Relaxed structures: Ni8GeSi7

A uniaxial stress strained Ni8GeSi7 along [100]. Positive strain is tensile. Indices refer to the conventional cell of the ordered crystal (Pm). The atoms and the rest of the lattice relaxed, so that the only stress is the imposed one.

Ni8GeSi7 (Pm), +1.5% uniaxial strain along [100], relaxed in PBE (VASP) (doubtful):
{"group": "Pm", "cell": {"a": 5.315, "b": 3.304, "c": 11.348, "beta": 90.06}, "sites": [["Ge", "1b", 0.8161, 0.5, 0.709], ["Ni", "1a", 0.008, 0, 0.0951], ["Ni", "1a", 0.0147, 0, 0.5889], ["Ni", "1a", 0.4953, 0, 0.6533], ["Ni", "1a", 0.5083, 0, 0.157], ["Ni", "1b", 0.4873, 0.5, 0.848], ["Ni", "1b", 0.4941, 0.5, 0.3431], ["Ni", "1b", 0.9932, 0.5, 0.404], ["Ni", "1b", 0.995, 0.5, 0.9096], ["Si", "1a", 0.181, 0, 0.2892], ["Si", "1a", 0.1835, 0, 0.7924], ["Si", "1a", 0.6809, 0, 0.9626], ["Si", "1a", 0.6818, 0, 0.4591], ["Si", "1b", 0.3195, 0.5, 0.5362], ["Si", "1b", 0.3204, 0.5, 0.0421], ["Si", "1b", 0.8209, 0.5, 0.2102]]}

Ni8GeSi7 (Pm), +3% uniaxial strain along [100], relaxed in PBE (VASP):
{"group": "Pm", "cell": {"a": 5.393, "b": 3.221, "c": 11.469, "beta": 90.04}, "sites": [["Ge", "1b", 0.8146, 0.5, 0.7111], ["Ni", "1a", 0.0069, 0, 0.0954], ["Ni", "1a", 0.0144, 0, 0.5891], ["Ni", "1a", 0.4934, 0, 0.653], ["Ni", "1a", 0.5073, 0, 0.1567], ["Ni", "1b", 0.488, 0.5, 0.8482], ["Ni", "1b", 0.4952, 0.5, 0.3434], ["Ni", "1b", 0.9944, 0.5, 0.4039], ["Ni", "1b", 0.9964, 0.5, 0.9094], ["Si", "1a", 0.1822, 0, 0.2871], ["Si", "1a", 0.184, 0, 0.7901], ["Si", "1a", 0.682, 0, 0.9647], ["Si", "1a", 0.6831, 0, 0.4615], ["Si", "1b", 0.3187, 0.5, 0.534], ["Si", "1b", 0.3194, 0.5, 0.0399], ["Si", "1b", 0.8199, 0.5, 0.2126]]}

Ni8GeSi7 (Pm), +4.5% uniaxial strain along [100], relaxed in PBE (VASP):
{"group": "Pm", "cell": {"a": 5.472, "b": 3.186, "c": 11.474, "beta": 90.07}, "sites": [["Ge", "1b", 0.8133, 0.5, 0.7117], ["Ni", "1a", 0.0063, 0, 0.0953], ["Ni", "1a", 0.0153, 0, 0.5891], ["Ni", "1a", 0.4918, 0, 0.6533], ["Ni", "1a", 0.5071, 0, 0.1568], ["Ni", "1b", 0.4876, 0.5, 0.8479], ["Ni", "1b", 0.4961, 0.5, 0.3435], ["Ni", "1b", 0.995, 0.5, 0.404], ["Ni", "1b", 0.997, 0.5, 0.9095], ["Si", "1a", 0.1831, 0, 0.2862], ["Si", "1a", 0.1836, 0, 0.7892], ["Si", "1a", 0.6823, 0, 0.9653], ["Si", "1a", 0.6842, 0, 0.4627], ["Si", "1b", 0.3185, 0.5, 0.5331], ["Si", "1b", 0.3189, 0.5, 0.039], ["Si", "1b", 0.8197, 0.5, 0.2135]]}

Ni8GeSi7 (Pm), +4.5% uniaxial strain along [100], other dimensions held, relaxed in PBE (VASP):
{"group": "Pm", "cell": {"a": 5.472, "b": 3.353, "c": 11.309, "beta": 90.04}, "sites": [["Ge", "1b", 0.8139, 0.5, 0.7083], ["Ni", "1a", 0.006, 0, 0.0953], ["Ni", "1a", 0.0146, 0, 0.589], ["Ni", "1a", 0.4926, 0, 0.6532], ["Ni", "1a", 0.5065, 0, 0.1568], ["Ni", "1b", 0.488, 0.5, 0.8481], ["Ni", "1b", 0.4963, 0.5, 0.3435], ["Ni", "1b", 0.9955, 0.5, 0.4038], ["Ni", "1b", 0.9973, 0.5, 0.9095], ["Si", "1a", 0.1825, 0, 0.2896], ["Si", "1a", 0.1841, 0, 0.7928], ["Si", "1a", 0.682, 0, 0.9621], ["Si", "1a", 0.6837, 0, 0.459], ["Si", "1b", 0.3182, 0.5, 0.5366], ["Si", "1b", 0.319, 0.5, 0.0426], ["Si", "1b", 0.8197, 0.5, 0.2099]]}
